Orthorhombic Sr2FePtSn6 from first principles

Sr2FePtSn6 was modelled from SrNiSn3 (I4mm) by replacing Ni by Fe, then replacing 50% of the Fe by Pt in an ordered pattern.

Structure relaxed by PBEsol in the program VASP. Relaxed separately: the machine-learned potential SevenNet-0 and BEEF-vdW (VASP).

Computing times, on virtual CPUs of a shared Intel Xeon server
Method | k-points | One run
PBEsol (VASP) | 6×6×5 | not given
BEEF-vdW (VASP) | 6×6×5 | not given
r2SCAN (GPAW) | 6×6×5 | 6.2 min on 8 CPUs
SevenNet-0 | n/a | under 1 s on 1 CPU
PBEsol+DMFT (w2dynamics) | 6×6×6 | not given
One run is the wall time to compute the 10-atom cell from scratch, at fixed geometry with those k-points, plus any analysis of its bands, orbitals and charges, which differs between methods. DMFT's k-points and times are for primitive cells, which can have fewer atoms, and one run covers its bands and all the iterations of its loop.

The properties listed below are for a state with no moment on Fe. BEEF-vdW is a GGA with nonlocal correlation for dispersion forces, fitted with surface chemistry in mind. The density of states is a broadened average over interpolated bands, and can be 20% or more from the value at the Fermi level itself.

Property | Method and value
Formation energy (eV/atom) | PBEsol gives −0.481, SevenNet-0 gives −0.463, BEEF-vdW gives −0.375
Volume per atom (Å³) | PBEsol gives 24.83, SevenNet-0 gives 26.19, BEEF-vdW gives 26.61
Density of states within 0.4 eV of E_F (states/eV per atom) | PBEsol gives 0.53, BEEF-vdW gives 0.59

It has no band gap in PBEsol, and the states at the Fermi level are mainly Fe d and Sn p. Dynamical mean-field theory (PBEsol+DMFT in w2dynamics; U = 6.6 eV and J = 0.82 eV on Fe d) describes the paramagnet at 600 K. Such results depend on U and J. The paramagnet is a Fermi liquid. It has a mass enhancement of 1.3 and no large unscreened d moment.

At 0 K, SevenNet-0 finds it unstable, with imaginary vibration at the zone centre (down to 31i cm⁻¹). Its PBEsol energy of mixing from SrFeSn3 and SrPtSn3 in the I4mm structure is −6 meV/atom.

data_Sr2FePtSn6
_symmetry_space_group_name_H-M 'Amm2'
_symmetry_Int_Tables_number 38
_cell_length_a 6.758
_cell_length_b 6.728
_cell_length_c 10.92
_cell_angle_alpha 90
_cell_angle_beta 90
_cell_angle_gamma 90
loop_
_atom_site_label
_atom_site_fract_x
_atom_site_fract_y
_atom_site_fract_z
Pt1 0 0 0.343
Fe1 0.5 0 0.8412
Sr1 0 0 0.0039
Sr2 0.5 0 0.4961
Sn1 0.5 0 0.0622
Sn2 0 0 0.5793
Sn3 0.2594 0.2573 0.2496